Relaxed structures: MoSeTe

In MoSeTe, one Mo atom in 8 (next to 6 Se) was replaced by Al, V or Nb. All runs used one cell of 24 atoms, in which the atoms and the lattice relaxed.

Al substituting for Mo (next to 6 Se) in MoSeTe (P-6m2), 1 in 8, relaxed in rev-vdW-DF2 (VASP):
{"group": "P-6m2", "cell": {"a": 6.949, "c": 13.131}, "sites": [["Al", "1a", 0, 0, 0], ["Mo", "1f", "2/3", "1/3", 0.5], ["Mo", "3j", 0.0014, 0.5007, 0], ["Mo", "3k", 0.1668, 0.3336, 0.5], ["Se", "2i", "2/3", "1/3", 0.1221], ["Se", "6n", 0.1681, 0.3361, 0.1226], ["Te", "2g", 0, 0, 0.3604], ["Te", "6n", 0.5, 0, 0.36]]}

V substituting for Mo (next to 6 Se) in MoSeTe (P-6m2), 1 in 8, relaxed in rev-vdW-DF2 (VASP):
{"group": "P-6m2", "cell": {"a": 6.847, "c": 13.388}, "sites": [["Mo", "1f", "2/3", "1/3", 0.5], ["Mo", "3j", 0.5002, 0.0004, 0], ["Mo", "3k", 0.1669, 0.3338, 0.5], ["Se", "2i", "2/3", "1/3", 0.1215], ["Se", "6n", 0.1638, 0.3276, 0.1194], ["Te", "2g", 0, 0, 0.3612], ["Te", "6n", 0.0001, 0.5, 0.3609], ["V", "1a", 0, 0, 0]]}

Nb substituting for Mo (next to 6 Se) in MoSeTe (P-6m2), 1 in 8, relaxed in rev-vdW-DF2 (VASP):
{"group": "P-6m2", "cell": {"a": 6.88, "c": 13.41}, "sites": [["Mo", "1f", "2/3", "1/3", 0.5], ["Mo", "3j", 0.0017, 0.5008, 0], ["Mo", "3k", 0.1667, 0.3334, 0.5], ["Nb", "1a", 0, 0, 0], ["Se", "2i", "2/3", "1/3", 0.1202], ["Se", "6n", 0.1689, 0.3378, 0.1224], ["Te", "2g", 0, 0, 0.3618], ["Te", "6n", 0.5, 0.0001, 0.3618]]}
